Relaxed structures: In5PAs4

In In5PAs4, one As atom in 12 (site 1 of 4) was replaced by Si, S or Sb. All runs used one cell of 30 atoms, in which the atoms and the lattice relaxed.

Si substituting for As (site 1 of 4) in In5PAs4 (Cm), 1 in 12, relaxed in r2SCAN (VASP):
30
Lattice="-6.4345 3.715 0.0297 6.435 3.7158 -0.0149 2.2056 -1.2734 -17.4852" pbc="T T T"
In 0.045 2.447 -14.929
In -4.241 2.453 -14.914
In 4.337 2.45 -14.948
As 2.197 1.212 -14.036
As 0.053 4.923 -14.028
As 4.339 4.923 -14.036
In 2.185 1.217 -11.397
In 0.039 4.931 -11.389
In 4.329 4.93 -11.397
As -2.099 3.691 -10.488
As 2.187 3.691 -10.497
As 6.479 3.688 -10.518
In 6.465 3.687 -7.87
In -2.105 3.704 -7.84
In 2.163 3.705 -7.848
As 0.033 2.443 -6.956
As 4.316 2.462 -6.967
As -4.244 2.465 -6.941
In 4.347 2.444 -4.304
In 0.009 2.537 -4.297
In 2.098 6.155 -4.297
As -2.129 1.231 -3.455
As 2.159 1.229 -3.47
Si 0.018 4.944 -3.427
In -2.148 1.241 -0.804
In 2.141 1.24 -0.818
In -0.011 4.96 -0.849
P -0.002 0 -0.008
P -2.146 3.716 0.007
P 2.141 3.718 -0.015

Si substituting for As (site 1 of 4) in In5PAs4 (Cm), 1 in 12, relaxed in PBEsol (VASP):
30
Lattice="-6.4159 3.7043 0.0426 6.417 3.7061 -0.0213 2.2256 -1.285 -17.4142" pbc="T T T"
In 0.064 2.428 -14.866
In 4.344 2.433 -14.894
In -4.209 2.435 -14.845
As 2.213 1.197 -13.982
As 0.075 4.897 -13.968
As 4.348 4.896 -13.982
In 2.196 1.205 -11.351
In 4.333 4.907 -11.351
In 0.055 4.909 -11.337
As 2.199 3.671 -10.451
As 6.479 3.668 -10.48
As -2.075 3.67 -10.437
In -2.084 3.688 -7.798
In 2.168 3.689 -7.81
In 6.459 3.667 -7.841
As 0.047 2.426 -6.92
As 4.318 2.448 -6.936
As -4.216 2.451 -6.899
In 4.339 2.435 -4.282
In 0.015 2.527 -4.273
In 2.098 6.134 -4.273
As 2.16 1.221 -3.457
As -2.116 1.224 -3.436
Si 0.026 4.925 -3.405
In -2.144 1.239 -0.792
In 2.133 1.237 -0.814
In -0.014 4.949 -0.832
P -2.139 3.707 0.008
P 2.134 3.709 -0.024
P 6.415 3.706 -0.035

S substituting for As (site 1 of 4) in In5PAs4 (Cm), 1 in 12, relaxed in r2SCAN (VASP):
30
Lattice="-6.4784 3.7403 -0.0032 6.4706 3.7267 0.0016 2.1528 -1.2429 -17.414" pbc="T T T"
In 0.001 2.498 -14.874
In 4.303 2.49 -14.872
In 2.145 6.212 -14.874
As 2.149 1.24 -14.003
As -2.161 1.255 -14.004
As -0.016 4.984 -13.997
In 2.152 1.243 -11.359
In -2.163 1.25 -11.36
In -0.011 4.981 -11.349
As -0.008 0.009 -10.469
As -2.173 3.738 -10.471
As 2.152 3.733 -10.474
In -0.004 0.016 -7.829
In -2.178 3.731 -7.831
In 2.165 3.725 -7.834
As -0.008 2.513 -6.952
As 2.128 6.213 -6.952
As 4.326 2.477 -6.948
In -4.301 2.499 -4.329
In 0.001 2.471 -4.328
In 4.304 2.49 -4.32
As 2.153 1.241 -3.404
As -2.16 1.251 -3.406
S 0 4.975 -3.436
In -2.159 1.248 -0.754
In 2.156 1.242 -0.753
In -0.004 4.977 -0.752
P -2.162 3.739 -0.04
P 2.151 3.733 -0.04
P 6.468 3.725 -0.037

S substituting for As (site 1 of 4) in In5PAs4 (Cm), 1 in 12, relaxed in PBEsol (VASP):
30
Lattice="-6.4564 3.7276 -0.0033 6.4496 3.7158 0.0017 2.1451 -1.2385 -17.3315" pbc="T T T"
In 0.003 2.493 -14.806
In 4.287 2.485 -14.804
In 2.138 6.19 -14.806
As 2.142 1.234 -13.939
As -2.152 1.252 -13.941
As -0.018 4.97 -13.929
In -2.155 1.246 -11.306
In 2.146 1.239 -11.304
In -0.011 4.966 -11.289
As -0.007 0.01 -10.423
As -2.166 3.725 -10.424
As 2.147 3.72 -10.429
In -0.003 0.018 -7.792
In -2.172 3.717 -7.794
In 2.161 3.712 -7.798
As -0.006 2.507 -6.921
As 4.315 2.468 -6.917
As 2.121 6.191 -6.921
In -4.293 2.488 -4.306
In 0.001 2.47 -4.304
In 4.294 2.481 -4.298
As -2.153 1.246 -3.386
As 2.147 1.238 -3.384
S -0.001 4.96 -3.419
In -0.004 4.962 -0.752
In -2.153 1.244 -0.744
In 2.149 1.239 -0.742
P -2.154 3.728 -0.043
P 2.143 3.722 -0.042
P 6.446 3.714 -0.039

Sb substituting for As (site 1 of 4) in In5PAs4 (Cm), 1 in 12, relaxed in r2SCAN (VASP):
30
Lattice="-6.4664 3.7334 0.001 6.4669 3.7343 -0.0005 2.1575 -1.2456 -17.59" pbc="T T T"
P 2.158 -1.23 -17.559
P -0.011 2.48 -17.558
P 4.326 2.481 -17.559
In -4.308 2.505 -14.997
In -0.012 2.479 -14.997
In 4.323 2.483 -14.998
As 2.157 1.255 -14.106
As 0.01 4.973 -14.119
As 4.303 4.973 -14.106
In 2.158 1.246 -11.464
In 0.005 4.976 -11.482
In 4.311 4.976 -11.464
As -2.147 3.735 -10.586
As 2.153 3.736 -10.579
As 6.469 3.726 -10.587
In -2.149 3.737 -7.944
In 2.151 3.737 -7.939
In 6.467 3.728 -7.945
As -4.297 2.498 -7.055
As 0 2.473 -7.055
As 4.299 2.497 -7.056
In 0 2.368 -4.417
In -4.206 2.549 -4.416
In 4.208 2.549 -4.418
Sb 0.001 4.978 -3.473
As -2.155 1.244 -3.449
As 2.157 1.245 -3.449
In -2.156 1.244 -0.787
In 2.156 1.245 -0.787
In 0 4.979 -0.687

Sb substituting for As (site 1 of 4) in In5PAs4 (Cm), 1 in 12, relaxed in PBEsol (VASP):
30
Lattice="-6.4416 3.7191 0 6.4465 3.7275 0 2.1473 -1.2398 -17.5707" pbc="T T T"
P 2.149 -1.225 -17.54
P -0.01 2.473 -17.54
P 4.311 2.477 -17.54
In -4.293 2.497 -14.986
In -0.013 2.472 -14.986
In 4.307 2.479 -14.986
As 2.149 1.254 -14.091
As 0.013 4.959 -14.105
As 4.29 4.962 -14.091
In 2.15 1.245 -11.457
In 0.006 4.963 -11.476
In 4.298 4.965 -11.457
As -2.137 3.724 -10.575
As 2.147 3.727 -10.567
As 6.449 3.719 -10.575
In -2.141 3.726 -7.941
In 2.142 3.729 -7.935
In 6.445 3.721 -7.941
As -4.28 2.488 -7.046
As 0.001 2.466 -7.046
As 4.286 2.492 -7.046
In -0.001 2.363 -4.418
In -4.192 2.542 -4.418
In 4.192 2.546 -4.419
Sb 0.004 4.964 -3.459
As 2.15 1.243 -3.435
As 4.299 4.966 -3.435
In -2.147 1.239 -0.775
In 2.149 1.243 -0.775
In 0.003 4.965 -0.675
